Relaxed structures: Co3NiSi8

In Co3NiSi8, one Co atom in 6 (site 2 of 2) was replaced by Ru or Au. All runs used one cell of 24 atoms, in which the atoms and the lattice relaxed.

Ru substituting for Co (site 2 of 2) in Co3NiSi8 (Cmmm), 1 in 6, relaxed in PBEsol:
{"group": "Immm", "cell": {"a": 7.574, "b": 7.579, "c": 10.751}, "sites": [["Co", "2c", 0, 0, 0.5], ["Co", "8k", 0.25, 0.25, 0.25], ["Ni", "2a", 0, 0, 0], ["Ni", "2b", 0, 0.5, 0.5], ["Ru", "2d", 0, 0.5, 0], ["Si", "8l", 0, 0.2446, 0.1306], ["Si", "8l", 0, 0.2476, 0.3745], ["Si", "8m", 0.2414, 0, 0.3711], ["Si", "8m", 0.2493, 0.5, 0.3726]]}

Au substituting for Co (site 2 of 2) in Co3NiSi8 (Cmmm), 1 in 6, relaxed in PBEsol:
{"group": "Immm", "cell": {"a": 7.615, "b": 7.621, "c": 10.823}, "sites": [["Au", "2b", 0, 0.5, 0.5], ["Co", "2c", 0, 0, 0.5], ["Co", "8k", 0.25, 0.25, 0.25], ["Ni", "2a", 0, 0, 0], ["Ni", "2d", 0, 0.5, 0], ["Si", "8l", 0, 0.2326, 0.367], ["Si", "8l", 0, 0.2534, 0.1265], ["Si", "8m", 0.2361, 0, 0.1352], ["Si", "8m", 0.2497, 0, 0.3758]]}
